Relaxed structures from a DFT study of Ge on Hf's site in HfZrO4 (Cmmm)

They can include metastable forms and reference structures, such as a clean host or a free molecule. Learned potentials proposed many of the starting structures, and made any amorphous part.

A periodic cell (GeHf11O48Zr12), relaxed in r2SCAN:
72
Lattice="6.855 -6.8707 0 -6.855 -6.8707 0 0 0 -9.7154" pbc="T T T"
Ge 0.001 -13.738 -9.714
O 0.002 -12.472 -8.222
O 0.002 -1.272 -8.223
Zr 0.001 -10.342 -8.111
O -3.436 -8.985 -8.096
O 3.437 -8.985 -8.096
O 0.001 -8.204 -8.101
Zr -3.482 -6.873 -8.107
Zr 3.482 -6.872 -8.105
O 0.001 -5.54 -8.102
O -3.435 -4.76 -8.096
O 3.436 -4.76 -8.096
Zr 0.001 -3.394 -8.113
Hf -0.001 -13.738 -6.501
O -1.341 -10.343 -6.484
O 1.344 -10.342 -6.484
O -4.785 -6.873 -6.468
O -2.092 -6.872 -6.497
Hf 0 -6.87 -6.494
O 2.094 -6.872 -6.497
O 4.786 -6.873 -6.468
Hf -3.426 -3.437 -6.48
O -1.341 -3.401 -6.485
O 1.343 -3.402 -6.485
Hf 3.429 -3.438 -6.48
O 0.001 -12.433 -4.859
Zr 0.001 -10.312 -4.858
O -3.405 -8.986 -4.858
O 3.406 -8.986 -4.858
O 0.001 -8.198 -4.858
Zr -3.403 -6.873 -4.859
Zr 3.404 -6.873 -4.857
O 0.001 -5.547 -4.858
O -3.404 -4.76 -4.859
O 3.406 -4.76 -4.858
Zr 0.001 -3.432 -4.859
O 0.001 -1.311 -4.858
O -1.341 -10.342 -3.232
O 1.342 -10.343 -3.232
O -4.784 -6.871 -3.249
O -2.092 -6.873 -3.219
Hf 0.002 -6.873 -3.224
O 2.094 -6.873 -3.219
O 4.786 -6.872 -3.248
Hf -3.427 -3.437 -3.237
O -1.341 -3.403 -3.233
O 1.342 -3.402 -3.233
Hf 3.428 -3.437 -3.237
Hf 0.002 -0.004 -3.21
Zr 0 -10.344 -1.604
O -3.435 -8.985 -1.621
O 3.436 -8.985 -1.621
O 0.001 -8.205 -1.615
Zr -3.48 -6.873 -1.609
Zr 3.484 -6.872 -1.608
O 0 -5.54 -1.615
O -3.434 -4.76 -1.62
O 3.436 -4.76 -1.621
Zr 0 -3.399 -1.604
O 0 -12.472 -1.492
O 0 -1.272 -1.496
O -1.348 -10.293 0
O 1.35 -10.293 0
O -4.891 -6.872 0
O -2.118 -6.872 0
Hf 0.001 -6.87 0
O 2.119 -6.872 -0.001
O 4.893 -6.872 -0.001
O -1.348 -3.451 0
O 1.35 -3.451 -0.001
Hf -3.427 -3.437 0
Hf 3.428 -3.437 0

A periodic cell (GeHf11O48Zr12, charge +2), relaxed in r2SCAN:
72
Lattice="6.855 -6.8707 0 -6.855 -6.8707 0 0 0 -9.7154" pbc="T T T"
O -1.342 -10.336 -9.678
O -2.158 -6.862 -9.706
O 4.825 -6.848 -9.708
O -5.415 -6.342 -9.121
O 0.357 -12.526 -8.269
O -0.136 -1.293 -8.257
Zr 0.051 -10.198 -8.116
O 3.414 -8.965 -8.106
O -3.468 -8.937 -8.132
O 0.009 -8.178 -8.105
Zr 3.393 -6.856 -8.098
O -0.023 -5.557 -8.103
O -3.402 -4.74 -8.083
O 3.4 -4.747 -8.099
Zr -0.013 -3.439 -8.126
Zr -3.381 -6.83 -8.028
O -1.329 -10.391 -6.54
Hf -3.433 -10.286 -6.494
O 1.348 -10.316 -6.479
Hf 3.435 -10.276 -6.475
O -4.79 -6.92 -6.47
O -2.095 -6.854 -6.481
Hf 0.027 -6.856 -6.466
O 2.098 -6.869 -6.474
O 4.812 -6.826 -6.523
O -1.336 -3.392 -6.477
O 1.332 -3.375 -6.499
Hf 0 -0.167 -6.453
O 0.022 -12.488 -4.891
Zr -0.011 -10.357 -4.871
O -3.397 -8.968 -4.867
O 0.005 -8.229 -4.887
Zr -3.495 -6.856 -4.889
Zr 3.489 -6.848 -4.871
O 0.028 -5.576 -4.852
O -3.425 -4.755 -4.866
O 3.407 -4.741 -4.871
Zr -0.004 -3.486 -4.855
O 3.428 -8.963 -4.849
O 0.013 -1.343 -4.823
Hf -3.436 -10.293 -3.251
Hf 0.084 -6.953 -3.256
O -2.032 -6.875 -3.317
O 2.122 -6.879 -3.253
O -1.349 -10.358 -3.24
O 1.323 -10.376 -3.23
Hf 3.415 -10.295 -3.242
O -4.739 -6.859 -3.198
O 4.81 -6.869 -3.238
Hf -6.826 -6.844 -3.213
O -1.349 -3.437 -3.235
O 1.341 -3.421 -3.236
Zr -3.212 -6.856 -1.772
Zr -0.025 -10.39 -1.6
O 3.439 -8.976 -1.625
O -3.452 -8.935 -1.601
O -0.048 -8.223 -1.614
Zr 3.444 -6.857 -1.644
O -0.027 -5.588 -1.649
O -3.448 -4.788 -1.609
O 3.432 -4.745 -1.631
Zr 0.002 -3.476 -1.621
O -0.071 -12.53 -1.488
O 0.046 -1.316 -1.505
Ge 6.631 -7.04 -0.101
O 1.349 -10.273 -0.024
Hf 3.43 -10.299 -0.004
Hf 0.007 -6.858 -0.022
O 2.084 -6.859 -0.025
O -1.353 -3.469 -0.026
O 1.341 -3.473 -0.006
Hf 3.424 -3.435 -0.003

A periodic cell (GeHf11O48Zr12, charge -2), relaxed in r2SCAN:
72
Lattice="6.855 -6.8707 0 -6.855 -6.8707 0 0 0 -9.7154" pbc="T T T"
Zr 0.01 -10.327 -8.093
O -3.417 -8.989 -8.094
O 3.441 -8.99 -8.094
O 0.011 -8.191 -8.093
Zr -3.43 -6.871 -8.116
Zr 3.451 -6.871 -8.108
O 0.01 -5.557 -8.095
O -3.412 -4.752 -8.096
O 3.436 -4.752 -8.095
Zr 0.01 -3.42 -8.093
O 0.003 -12.343 -7.942
O 0.002 -1.415 -7.912
Hf -3.417 -10.305 -6.475
O -1.346 -10.255 -6.464
O 1.369 -10.262 -6.467
Hf -6.843 -6.871 -6.49
O -4.747 -6.868 -6.474
O -2.063 -6.872 -6.463
Hf 0.007 -6.872 -6.479
O 2.085 -6.871 -6.468
O 4.765 -6.868 -6.47
O -1.347 -3.498 -6.462
O 1.37 -3.491 -6.465
Hf -3.414 -3.438 -6.475
O 0.009 -12.395 -4.856
Zr 0.014 -10.317 -4.858
O -3.448 -8.985 -4.858
O 3.465 -8.985 -4.858
O 0.017 -8.191 -4.858
Zr -3.41 -6.871 -4.858
Zr 3.429 -6.871 -4.859
O 0.016 -5.555 -4.858
O -3.448 -4.757 -4.858
O 3.466 -4.757 -4.858
Zr 0.013 -3.426 -4.858
O 0.01 -1.346 -4.857
O -1.346 -10.257 -3.252
O -2.062 -6.872 -3.254
O -1.347 -3.496 -3.254
O 1.369 -3.492 -3.251
Hf -3.417 -10.306 -3.24
O 1.369 -10.262 -3.247
Hf -6.842 -6.87 -3.227
O -4.747 -6.868 -3.24
Hf 0.008 -6.87 -3.237
O 2.085 -6.871 -3.247
O 4.766 -6.868 -3.247
Hf -3.413 -3.438 -3.241
O -0.002 -12.345 -1.771
O -0.001 -1.412 -1.801
Zr 0.011 -10.327 -1.624
O -3.416 -8.989 -1.622
O 3.441 -8.989 -1.622
O 0.01 -8.192 -1.623
Zr -3.428 -6.87 -1.601
Zr 3.452 -6.871 -1.609
O 0.01 -5.557 -1.621
O -3.412 -4.752 -1.621
O 3.437 -4.752 -1.621
Zr 0.01 -3.418 -1.623
Hf -3.416 -10.306 -0.001
O -1.34 -10.308 0
O 1.363 -10.308 -0.002
O -4.653 -6.862 -0.001
O -2.041 -6.877 0
Hf 0.017 -6.875 -0.001
O 2.072 -6.877 -0.001
O 4.691 -6.861 0
Ge 6.84 -6.862 -0.005
Hf -3.415 -3.436 -0.001
O -1.339 -3.433 0
O 1.361 -3.434 0

A periodic cell (GeHf11O48Zr12, charge -1, atomic moments summing to 0.9 μB), relaxed in r2SCAN:
72
Lattice="6.855 -6.8707 0 -6.855 -6.8707 0 0 0 -9.7154" pbc="T T T"
O 0.003 -12.417 -8.092
Zr 0.001 -10.341 -8.102
O -3.43 -8.988 -8.094
O 3.43 -8.988 -8.094
O 0.001 -8.198 -8.097
Zr -3.462 -6.872 -8.109
Zr 3.46 -6.872 -8.108
O 0.001 -5.546 -8.097
O -3.429 -4.756 -8.094
O 3.43 -4.756 -8.094
Zr 0.001 -3.403 -8.102
O 0.003 -1.327 -8.091
O -1.348 -10.305 -6.476
O 1.351 -10.304 -6.476
O -4.77 -6.872 -6.467
O -2.082 -6.872 -6.48
Hf 0 -6.872 -6.489
O 2.082 -6.872 -6.48
O 4.771 -6.872 -6.469
Hf -3.427 -3.437 -6.478
O -1.349 -3.44 -6.476
O 1.351 -3.441 -6.475
Hf 3.428 -3.437 -6.478
Hf 0 -0.001 -6.497
O 0.001 -12.413 -4.858
Zr 0.001 -10.314 -4.858
O -3.427 -8.986 -4.858
O 3.429 -8.986 -4.858
O 0.001 -8.196 -4.858
Zr -3.407 -6.872 -4.858
Zr 3.409 -6.872 -4.858
O 0.001 -5.549 -4.858
O -3.427 -4.758 -4.858
O 3.428 -4.758 -4.858
Zr 0.001 -3.431 -4.858
O 0.001 -1.331 -4.858
O -1.349 -10.304 -3.241
O 1.35 -10.304 -3.24
O -4.77 -6.872 -3.247
O -2.081 -6.872 -3.236
Hf 0.001 -6.872 -3.228
O 2.083 -6.872 -3.236
O 4.771 -6.872 -3.249
Hf -3.426 -3.437 -3.238
O -1.349 -3.441 -3.241
O 1.351 -3.441 -3.24
Hf 3.429 -3.437 -3.238
Hf 0.001 -0.001 -3.218
O -0.001 -12.417 -1.624
Zr 0.001 -10.341 -1.614
O -3.429 -8.988 -1.622
O 3.431 -8.988 -1.622
O 0 -8.198 -1.619
Zr -3.459 -6.872 -1.608
Zr 3.464 -6.872 -1.607
O 0 -5.546 -1.619
O -3.428 -4.756 -1.622
O 3.431 -4.756 -1.622
Zr 0 -3.403 -1.614
O -0.001 -1.328 -1.626
O -1.35 -10.304 0
O 1.352 -10.304 -0.001
O -4.78 -6.872 -0.001
O -2.085 -6.872 0
Hf 0.001 -6.872 0
O 2.087 -6.872 -0.001
O 4.782 -6.872 0.001
Hf -3.426 -3.436 -0.001
O -1.35 -3.441 0
O 1.352 -3.441 -0.001
Hf 3.428 -3.437 -0.001
Ge 0.001 0 0

A periodic cell (GeHf11O48Zr12, charge +1, atomic moments summing to 0.9 μB), relaxed in r2SCAN:
72
Lattice="6.855 -6.8707 0 -6.855 -6.8707 0 0 0 -9.7154" pbc="T T T"
O 0.001 -12.471 -8.235
O 0.001 -1.269 -8.233
Zr 0.002 -10.335 -8.116
O -3.435 -8.981 -8.101
O 3.436 -8.98 -8.101
O 0.001 -8.202 -8.105
Zr -3.472 -6.87 -8.106
Zr 3.475 -6.87 -8.107
O 0.001 -5.538 -8.105
O -3.435 -4.759 -8.102
O 3.436 -4.759 -8.102
Zr 0.002 -3.405 -8.114
O -1.341 -10.344 -6.49
O 1.343 -10.342 -6.49
Hf -6.854 -6.869 -6.503
O -4.786 -6.869 -6.474
O -2.091 -6.87 -6.501
Hf 0.001 -6.868 -6.494
O 2.094 -6.87 -6.5
O 4.788 -6.869 -6.476
Hf -3.427 -3.435 -6.482
O -1.342 -3.397 -6.49
O 1.344 -3.398 -6.49
Hf 3.428 -3.435 -6.482
O 0.001 -12.432 -4.862
Zr 0.001 -10.307 -4.861
O -3.404 -8.982 -4.862
O 3.407 -8.982 -4.862
O 0.001 -8.196 -4.862
Zr -3.404 -6.87 -4.862
Zr 3.406 -6.869 -4.861
O 0.001 -5.544 -4.861
O -3.404 -4.757 -4.861
O 3.407 -4.758 -4.861
Zr 0.001 -3.432 -4.863
O 0.001 -1.308 -4.864
Hf -3.426 -10.305 -3.241
O -1.341 -10.341 -3.233
O 1.343 -10.342 -3.234
Hf -6.853 -6.871 -3.221
O -4.786 -6.871 -3.248
O -2.091 -6.87 -3.223
Hf 0.002 -6.871 -3.229
O 2.094 -6.87 -3.222
O 4.789 -6.87 -3.25
Hf -3.426 -3.434 -3.241
O -1.341 -3.397 -3.234
O 1.343 -3.396 -3.235
Zr 0 -10.336 -1.608
O -3.434 -8.98 -1.622
O 3.437 -8.981 -1.622
O 0.001 -8.201 -1.618
Zr -3.472 -6.869 -1.616
Zr 3.475 -6.869 -1.617
O 0.001 -5.538 -1.618
O -3.434 -4.759 -1.622
O 3.437 -4.758 -1.622
Zr 0 -3.407 -1.608
O 0.002 -12.47 -1.493
O 0.001 -1.268 -1.492
Hf -3.426 -10.305 -0.004
O -1.349 -10.293 -0.003
O 1.352 -10.292 -0.006
Ge -6.853 -6.87 -0.005
O -4.899 -6.87 -0.002
O -2.116 -6.87 -0.004
Hf 0.001 -6.871 -0.003
O 2.119 -6.87 -0.004
O 4.901 -6.87 -0.006
Hf -3.426 -3.434 -0.004
O -1.349 -3.447 -0.003
O 1.351 -3.447 -0.005

A periodic cell (GeHf23O96Zr24), relaxed in r2SCAN:
144
Lattice="-13.71 0 0 -6.855 -6.8707 9.7154 -6.855 6.8707 9.7154" pbc="T T T"
O -11.744 0.001 0
O -8.969 0 0.001
Hf -6.855 0 0.001
O -4.741 0.001 0
O -1.966 0.001 0.001
Zr -10.331 0 1.608
Zr -3.38 0.001 1.609
O -15.78 0 3.237
Hf -13.71 0.003 3.185
O -11.639 0.001 3.237
O -8.947 0 3.217
Hf -6.855 0 3.236
O -4.763 0 3.217
Zr -13.71 -3.431 4.849
O -13.71 -1.316 4.813
O -13.71 1.318 4.813
Zr -6.855 -3.439 4.867
O -10.273 -2.112 4.86
O -3.438 -2.112 4.86
O -6.855 -1.324 4.86
Zr -10.271 0 4.852
Zr -3.439 0 4.851
O -6.855 1.325 4.86
O -10.273 2.113 4.859
O -3.437 2.113 4.86
Zr -6.855 3.439 4.867
Hf -13.71 0 6.45
O -8.2 -3.463 6.489
O -5.51 -3.463 6.489
Hf -17.136 -3.438 6.478
O -15.054 -3.431 6.471
O -12.366 -3.431 6.472
Hf -10.284 -3.438 6.478
O -15.791 0 6.464
O -11.629 0 6.464
O -8.937 0 6.477
Hf -6.855 0 6.489
O -4.773 0.001 6.477
Hf -17.136 3.438 6.478
O -15.054 3.433 6.471
O -12.366 3.432 6.471
Hf -10.284 3.438 6.478
O -8.2 3.464 6.489
O -5.51 3.464 6.489
O -13.71 -5.547 8.101
O -17.141 -4.757 8.1
O -10.279 -4.757 8.1
Zr -6.855 -3.465 8.113
Zr -13.71 -3.43 8.094
O -17.131 -2.112 8.092
O -10.289 -2.112 8.093
O -13.71 -1.317 8.084
O -6.855 -1.329 8.098
Zr -17.131 0 8.094
Zr -10.289 0 8.094
O -13.71 1.318 8.084
O -6.855 1.331 8.097
O -17.131 2.113 8.092
O -10.289 2.113 8.092
Zr -13.71 3.431 8.094
Zr -6.855 3.468 8.112
O -17.141 4.758 8.1
O -10.279 4.758 8.1
O -13.71 5.548 8.101
O -6.855 -5.596 8.236
O -6.855 5.598 8.234
Ge -6.855 -6.867 9.717
O -19.215 -3.411 9.716
Hf -17.136 -3.431 9.716
O -15.054 -3.429 9.716
O -12.366 -3.429 9.716
Hf -10.284 -3.431 9.716
O -8.205 -3.41 9.716
O -18.478 0.001 9.716
O -15.789 0 9.716
Hf -13.71 0 9.716
O -11.631 0.001 9.716
O -8.942 0.001 9.716
Hf -6.855 0.002 9.716
O -19.215 3.412 9.716
Hf -17.136 3.432 9.716
O -15.054 3.43 9.716
O -12.366 3.43 9.716
Hf -10.284 3.432 9.716
O -8.205 3.413 9.716
O -20.565 -5.596 11.197
O -20.565 5.598 11.196
O -13.71 -5.547 11.331
O -17.141 -4.757 11.332
O -10.279 -4.757 11.332
Zr -20.565 -3.464 11.32
Zr -13.71 -3.43 11.338
O -17.131 -2.112 11.339
O -10.289 -2.112 11.339
O -20.565 -1.329 11.334
O -13.71 -1.317 11.348
Zr -17.131 0 11.338
Zr -10.289 0 11.338
O -20.565 1.331 11.334
O -13.71 1.318 11.348
O -17.131 2.113 11.339
O -10.289 2.113 11.339
Zr -13.71 3.431 11.338
Zr -20.565 3.47 11.319
O -17.141 4.758 11.332
O -10.279 4.758 11.332
O -13.71 5.548 11.331
O -21.91 -3.463 12.942
O -19.22 -3.463 12.943
Hf -20.565 0.002 12.943
O -21.909 3.465 12.943
O -19.22 3.464 12.943
Hf -17.136 -3.438 12.954
O -15.054 -3.431 12.96
O -12.366 -3.431 12.96
Hf -10.284 -3.438 12.954
O -22.647 0.001 12.955
O -18.483 0.001 12.955
O -15.791 0.001 12.967
Hf -13.71 0.001 12.982
O -11.629 0.001 12.967
Hf -17.136 3.439 12.954
O -15.054 3.432 12.96
O -12.366 3.432 12.96
Hf -10.284 3.439 12.954
Zr -20.565 -3.437 14.564
O -23.983 -2.112 14.572
O -17.147 -2.112 14.572
O -20.565 -1.323 14.572
O -13.71 -1.317 14.619
Zr -23.98 0 14.58
Zr -17.149 0 14.58
O -20.565 1.326 14.572
O -13.71 1.318 14.618
O -23.982 2.113 14.572
O -17.147 2.113 14.572
O -22.656 0.001 16.215
Hf -20.565 0.001 16.195
O -18.473 0.001 16.215
O -15.781 0.001 16.194
Hf -13.71 0 16.248
O -11.639 0.001 16.194
Zr -24.04 0 17.824
Zr -17.088 0 17.824

A periodic cell (GeHf23O96Zr24, charge +2), relaxed in r2SCAN:
144
Lattice="-13.71 0 0 -6.855 -6.8707 9.7154 -6.855 6.8707 9.7154" pbc="T T T"
O -9.037 -0.002 0.014
O -2.031 0.009 0.011
Zr -3.458 -0.016 1.632
Zr -10.242 0.031 1.729
O -15.764 0.035 3.203
Hf -6.834 -0.01 3.245
O -4.766 -0.016 3.242
Hf -13.704 -0.144 3.266
O -11.635 -0.052 3.284
O -8.944 0.004 3.254
O -13.703 1.268 4.807
Zr -13.709 3.389 4.844
O -10.272 -2.113 4.869
O -3.431 -2.119 4.859
O -13.721 -1.355 4.861
O -6.857 -1.348 4.851
Zr -17.117 -0.002 4.867
Zr -10.293 0.002 4.911
O -6.854 1.3 4.866
O -17.138 2.107 4.867
O -10.274 2.111 4.858
Zr -6.849 3.417 4.861
O -15.063 -3.463 6.472
O -12.368 -3.456 6.473
O -8.2 -3.493 6.488
O -5.523 -3.502 6.498
Hf -17.149 -3.438 6.472
Hf -10.286 -3.444 6.476
Hf -6.847 -0.054 6.474
O -15.784 -0.002 6.473
Hf -13.713 0.002 6.492
O -11.635 -0.01 6.491
O -8.931 -0.015 6.49
O -4.763 -0.019 6.466
Hf -17.14 3.437 6.471
O -15.058 3.424 6.466
O -12.37 3.417 6.467
Hf -10.281 3.432 6.481
O -8.194 3.448 6.487
O -5.507 3.45 6.485
O -13.751 -5.58 8.084
O -17.147 -4.791 8.109
O -10.28 -4.774 8.095
Zr -6.873 -3.519 8.118
Zr -13.711 -3.445 8.093
O -17.124 -2.123 8.089
O -10.272 -2.129 8.098
O -6.862 -1.368 8.104
O -13.716 -1.335 8.09
Zr -17.133 -0.003 8.096
Zr -10.279 -0.013 8.107
O -13.716 1.309 8.094
O -6.839 1.294 8.08
O -17.137 2.121 8.087
O -10.291 2.101 8.09
Zr -13.714 3.416 8.093
Zr -6.85 3.382 8.098
O -17.169 4.8 8.113
O -10.285 4.757 8.102
O -13.748 5.541 8.094
O -6.922 -5.671 8.232
O -6.801 5.543 8.219
Ge -7.08 6.693 9.612
O -12.361 -3.456 9.708
O -19.203 -3.414 9.697
Hf -17.12 -3.43 9.719
O -15.047 -3.447 9.716
Hf -10.279 -3.45 9.716
O -18.481 0.001 9.708
O -15.792 -0.001 9.713
Hf -13.713 -0.016 9.721
O -11.629 -0.014 9.714
O -8.924 -0.011 9.709
Hf -6.844 -0.001 9.688
O -19.226 3.402 9.72
Hf -17.144 3.434 9.714
O -15.065 3.433 9.712
O -12.376 3.427 9.712
Hf -10.297 3.418 9.711
O -8.213 3.394 9.69
Hf -13.72 6.862 9.721
O -11.632 6.86 9.702
O -8.186 -3.481 9.758
O -19.137 -6.344 10.324
O -20.197 -5.647 11.175
O -20.704 5.578 11.176
O -13.727 -5.567 11.335
O -10.306 -4.781 11.327
Zr -13.694 -3.444 11.334
Zr -20.5 -3.331 11.317
O -17.139 -2.107 11.331
O -10.268 -2.128 11.336
O -20.542 -1.317 11.331
O -13.709 -1.336 11.337
Zr -17.142 0.011 11.324
Zr -10.266 -0.011 11.304
O -20.572 1.316 11.328
O -13.718 1.307 11.341
O -17.139 2.127 11.34
O -10.283 2.101 11.335
Zr -20.593 3.422 11.31
Zr -13.721 3.417 11.335
O -10.29 4.749 11.33
O -17.191 4.798 11.304
O -13.731 5.544 11.333
O -17.111 -4.749 11.351
O -21.879 -3.542 12.892
Hf -10.271 -3.461 12.943
O -22.644 -0.008 12.947
O -15.784 -0.009 12.947
O -11.637 -0.013 12.919
Hf -10.294 3.423 12.949
O -19.242 3.49 12.932
O -12.353 -3.456 12.956
O -19.205 -3.441 12.953
Hf -17.118 -3.415 12.965
O -15.041 -3.428 12.958
Hf -20.556 0.011 12.96
O -18.475 -0.002 12.957
Hf -13.72 -0.023 12.952
O -21.916 3.443 12.952
O -15.069 3.434 12.955
O -12.375 3.418 12.957
Hf -17.153 3.455 12.952
Zr -10.334 -0.01 14.493
O -23.975 -2.119 14.554
O -17.131 -2.106 14.582
O -20.555 -1.349 14.552
O -13.683 -1.329 14.601
Zr -17.103 0.002 14.554
O -20.539 1.301 14.572
O -13.695 1.294 14.598
O -17.152 2.114 14.555
O -10.289 2.097 14.569
Zr -20.573 3.389 14.574
Zr -13.718 3.417 14.577
O -22.597 -0.011 16.103
Hf -20.488 -0.041 16.179
O -18.454 -0.007 16.192
O -15.764 -0.022 16.201
Hf -13.682 0.002 16.202
O -11.592 -0.001 16.218
Zr -23.783 0.011 17.642
Zr -17.128 -0.004 17.792

A periodic cell (GeHf23O96Zr24, charge -2), relaxed in r2SCAN:
144
Lattice="-13.71 0 0 -6.855 -6.8707 9.7154 -6.855 6.8707 9.7154" pbc="T T T"
Hf -6.852 -0.001 0
Zr -10.299 0.001 1.6
Zr -3.41 0.001 1.605
Hf -13.71 0.001 3.23
Hf -6.855 0 3.245
O -15.807 0.002 3.256
O -11.614 0.003 3.254
O -8.926 0 3.253
O -4.782 0 3.25
Zr -10.278 0 4.846
Zr -3.433 0 4.847
Zr -13.71 -3.432 4.857
O -17.126 -2.113 4.853
O -10.296 -2.113 4.853
O -13.71 -1.336 4.907
O -6.853 -1.322 4.855
O -13.71 1.337 4.908
O -6.854 1.321 4.854
O -17.126 2.113 4.853
O -10.296 2.113 4.853
Zr -13.71 3.433 4.858
Hf -17.141 -3.431 6.476
O -15.059 -3.443 6.483
O -12.361 -3.443 6.484
Hf -10.279 -3.43 6.476
O -8.21 -3.39 6.458
O -5.501 -3.394 6.46
O -15.796 0 6.485
Hf -13.71 0 6.477
O -11.625 0 6.484
O -8.937 0 6.48
Hf -6.855 0 6.488
O -4.774 0 6.481
Hf -17.142 3.43 6.476
O -15.059 3.443 6.483
O -12.361 3.442 6.484
Hf -10.278 3.43 6.476
O -8.211 3.383 6.456
O -5.5 3.386 6.458
O -6.864 -5.478 7.927
O -6.864 5.468 7.902
O -13.709 -5.546 8.094
O -17.133 -4.75 8.087
O -10.285 -4.751 8.087
Zr -6.856 -3.464 8.092
Zr -13.71 -3.441 8.095
O -17.137 -2.112 8.103
O -10.285 -2.112 8.102
O -13.71 -1.328 8.108
O -6.855 -1.318 8.095
Zr -17.139 0 8.093
Zr -10.282 0 8.093
O -13.71 1.328 8.108
O -6.856 1.314 8.096
O -17.135 2.112 8.103
O -10.286 2.112 8.103
Zr -13.71 3.44 8.095
Zr -6.856 3.463 8.092
O -17.136 4.751 8.087
O -10.282 4.752 8.087
O -13.708 5.545 8.094
O -18.375 -6.864 9.715
O -9.031 -6.864 9.715
Ge -6.875 -6.863 9.711
O -19.218 -3.448 9.715
Hf -17.144 -3.447 9.715
O -15.058 -3.443 9.715
O -12.362 -3.443 9.716
Hf -10.277 -3.446 9.715
O -8.203 -3.445 9.715
O -18.481 -0.001 9.715
O -15.792 -0.001 9.715
Hf -13.71 0 9.715
O -11.628 0 9.715
O -8.94 -0.001 9.715
Hf -6.856 -0.002 9.716
O -19.218 3.448 9.715
Hf -17.145 3.448 9.715
O -15.059 3.444 9.715
O -12.362 3.444 9.716
Hf -10.276 3.447 9.715
O -8.203 3.445 9.715
O -15.761 6.869 9.716
O -11.651 6.869 9.715
O -13.708 -5.546 11.337
O -17.133 -4.75 11.344
O -10.285 -4.751 11.344
Zr -20.566 -3.464 11.339
Zr -13.71 -3.441 11.336
O -17.136 -2.112 11.328
O -10.285 -2.112 11.328
O -20.565 -1.317 11.336
O -13.71 -1.328 11.323
Zr -17.139 0 11.337
Zr -10.281 0 11.338
O -20.566 1.313 11.335
O -13.711 1.328 11.323
O -17.135 2.112 11.327
O -10.286 2.112 11.327
Zr -13.71 3.44 11.336
Zr -20.566 3.463 11.339
O -17.136 4.751 11.344
O -10.282 4.752 11.343
O -13.708 5.545 11.337
O -20.573 -5.476 11.508
O -20.572 5.466 11.53
O -15.059 -3.442 12.948
O -12.361 -3.442 12.947
Hf -20.565 0 12.943
O -18.484 0 12.949
O -15.795 0 12.946
O -11.625 0 12.946
O -15.059 3.443 12.947
O -12.361 3.442 12.947
O -21.92 -3.389 12.973
O -19.21 -3.392 12.972
Hf -17.142 -3.431 12.955
Hf -10.279 -3.43 12.955
O -22.647 0 12.951
Hf -13.71 -0.001 12.953
O -21.921 3.382 12.974
O -19.209 3.385 12.973
Hf -17.142 3.431 12.955
Hf -10.278 3.43 12.955
O -13.71 -1.336 14.525
O -13.711 1.336 14.523
Zr -13.71 -3.433 14.574
O -17.126 -2.113 14.578
O -10.296 -2.113 14.578
O -20.563 -1.322 14.576
Zr -23.988 0 14.585
Zr -17.143 0 14.583
O -20.564 1.321 14.576
O -17.125 2.114 14.577
O -10.296 2.113 14.578
Zr -13.71 3.433 14.573
O -22.636 0 16.177
Hf -20.565 0 16.185
O -18.492 0 16.18
O -15.807 0.003 16.174
Hf -13.709 0.001 16.2
O -11.615 0.004 16.177
Zr -24.007 0.001 17.83
Zr -17.121 0.001 17.826
